Relaxed structures: CdZn2Bi2

Superlattices of CdZn2Bi2 and CdZn2Sb2 were built with (0001) interfaces. Each has n planes of Bi and then n of Sb, and n was varied. Indices refer to the conventional cell of the ordered crystal (P-3m1). Each stands free: its atoms and lattice relaxed, so the two kinds of layer share one in-plane lattice. The two pure crystals are given unstrained, in the same structure.

CdZn2Bi2 (P-3m1), relaxed in r2SCAN (VASP):
{"group": "P-3m1", "cell": {"a": 4.406, "c": 7.743}, "sites": [["Bi", "2d", "1/3", "2/3", 0.7625], ["Cd", "1a", 0, 0, 0], ["Zn", "2d", "1/3", "2/3", 0.4011]]}

CdZn2BiSb (P3m1), 1 + 1 superlattice, relaxed in PBEsol (VASP):
{"group": "P3m1", "cell": {"a": 4.302, "c": 7.583}, "sites": [["Bi", "1c", "2/3", "1/3", 0.2338], ["Cd", "1a", 0, 0, 0.9857], ["Sb", "1b", "1/3", "2/3", 0.7637], ["Zn", "1b", "1/3", "2/3", 0.41], ["Zn", "1c", "2/3", "1/3", 0.6069]]}

CdZn2BiSb (P-3m1), 2 + 2 superlattice, relaxed in PBEsol (VASP):
{"group": "P-3m1", "cell": {"a": 4.307, "c": 15.146}, "sites": [["Bi", "2d", "1/3", "2/3", 0.8786], ["Cd", "1a", 0, 0, 0], ["Cd", "1b", 0, 0, 0.5], ["Sb", "2d", "1/3", "2/3", 0.3855], ["Zn", "2d", "1/3", "2/3", 0.2092], ["Zn", "2d", "1/3", "2/3", 0.6915]]}

CdZn2BiSb (P3m1), 3 + 3 superlattice, relaxed in r2SCAN (VASP):
{"group": "P3m1", "cell": {"a": 4.358, "c": 22.843}, "sites": [["Bi", "1b", "1/3", "2/3", 0.921], ["Bi", "1c", "2/3", "1/3", 0.0836], ["Bi", "1c", "2/3", "1/3", 0.742], ["Cd", "1a", 0, 0, 0.0025], ["Cd", "1a", 0, 0, 0.3356], ["Cd", "1a", 0, 0, 0.6573], ["Sb", "1b", "1/3", "2/3", 0.2569], ["Sb", "1b", "1/3", "2/3", 0.5817], ["Sb", "1c", "2/3", "1/3", 0.4141], ["Zn", "1b", "1/3", "2/3", 0.1394], ["Zn", "1b", "1/3", "2/3", 0.4612], ["Zn", "1b", "1/3", "2/3", 0.7994], ["Zn", "1c", "2/3", "1/3", 0.2085], ["Zn", "1c", "2/3", "1/3", 0.5336], ["Zn", "1c", "2/3", "1/3", 0.8634]]}

CdZn2BiSb (P3m1), 3 + 3 superlattice, relaxed in PBEsol (VASP):
{"group": "P3m1", "cell": {"a": 4.295, "c": 22.813}, "sites": [["Bi", "1b", "1/3", "2/3", 0.9218], ["Bi", "1c", "2/3", "1/3", 0.0831], ["Bi", "1c", "2/3", "1/3", 0.7398], ["Cd", "1a", 0, 0, 0.0027], ["Cd", "1a", 0, 0, 0.3357], ["Cd", "1a", 0, 0, 0.6567], ["Sb", "1b", "1/3", "2/3", 0.2593], ["Sb", "1b", "1/3", "2/3", 0.5826], ["Sb", "1c", "2/3", "1/3", 0.4125], ["Zn", "1b", "1/3", "2/3", 0.1426], ["Zn", "1b", "1/3", "2/3", 0.4633], ["Zn", "1b", "1/3", "2/3", 0.8001], ["Zn", "1c", "2/3", "1/3", 0.2075], ["Zn", "1c", "2/3", "1/3", 0.5312], ["Zn", "1c", "2/3", "1/3", 0.861]]}

CdZn2Sb2 (P-3m1), relaxed in r2SCAN (VASP):
{"group": "P-3m1", "cell": {"a": 4.318, "c": 7.464}, "sites": [["Cd", "1a", 0, 0, 0], ["Sb", "2d", "1/3", "2/3", 0.7575], ["Zn", "2d", "1/3", "2/3", 0.3898]]}

CdZn2Sb2 (P-3m1), relaxed in PBEsol (VASP):
{"group": "P-3m1", "cell": {"a": 4.262, "c": 7.423}, "sites": [["Cd", "1a", 0, 0, 0], ["Sb", "2d", "1/3", "2/3", 0.7624], ["Zn", "2d", "1/3", "2/3", 0.396]]}
